Computed properties of Ta2WGe3Si3 (C2)

The starting structure is that of TaSi2 (P6_222), with 1/3 of the Ta replaced by W and 1/2 of the Si replaced by Ge in one ordered arrangement.

Our DFT code relaxed the cell in r2SCAN, with our DFT code's soft PAW datasets, plane waves to 500 eV, Gaussian smearing of 0.1 eV. A copy was also relaxed with PBEsol (our DFT code), the machine-learned potential PET-MAD-S 1.6 and r2SCAN+D3(BJ) (our DFT code).

Computing times, on virtual CPUs of a shared AMD EPYC server
Method | k-points | One run
r2SCAN (our DFT code) | 8×8×5 | 93 s on 1 CPU
r2SCAN (VASP) | 8×8×5 | not given
PBEsol (our DFT code) | 8×8×5 | 75 s on 1 CPU
r2SCAN+D3(BJ) (our DFT code) | 8×8×5 | 65 s on 1 CPU
OFR2 (VASP) | 8×8×5 | not given
HSE06 (our DFT code) | 8×8×5 | 1.9 min on 6 CPUs
PET-MAD-S 1.6 | n/a | under 1 s on 1 CPU
One run is the wall time to compute the 9-atom cell from scratch, at fixed geometry with those k-points, plus any analysis of its bands, orbitals and charges, which differs between methods.

The density of states is a broadened average over interpolated bands, and can be 20% or more from the value at the Fermi level itself.

Property | r2SCAN | PBEsol | PET-MAD-S 1.6 | r2SCAN+D3(BJ)
Formation energy (eV/atom) | −0.189 | −0.329 | −0.191 | −0.244
Volume per atom (Å³) | 14.87 | 14.73 | 14.71 | 14.65
Bulk modulus (GPa) | n/a | 190 | 162 | n/a
Density of states at E_F (states/eV per atom) | 0.24 | 0.28 | n/a | 0.24
Shear modulus (GPa) | n/a | 137 | 133 | n/a
Debye temperature from elasticity (K) | n/a | 482 | 473 | n/a
Highest phonon at Γ (cm⁻¹) | n/a | 375 | 355 | n/a

It has no band gap in r2SCAN, and the states at the Fermi level are mainly Ta d and W d. It has none in HSE06 either.

At 0 K, PBEsol finds no imaginary vibration at the zone centre.

The crystal is monoclinic (C2). Its primitive cell in fractional coordinates:
a, b, c = 4.847, 4.847, 6.611 Å; α, β, γ = 90.02°, 90.02°, 120.51°
Si 0.6774 0.8356 0.8307
Si 0.1644 0.3226 0.1693
Si 0.1626 0.8374 0.5
Ge 0.8365 0.1635 0.5
Ge 0.3223 0.1635 0.832
Ge 0.8365 0.6777 0.168
Ta 0.4986 0.9962 0.1647
Ta 0.0038 0.5014 0.8353
W 0.4979 0.5021 0.5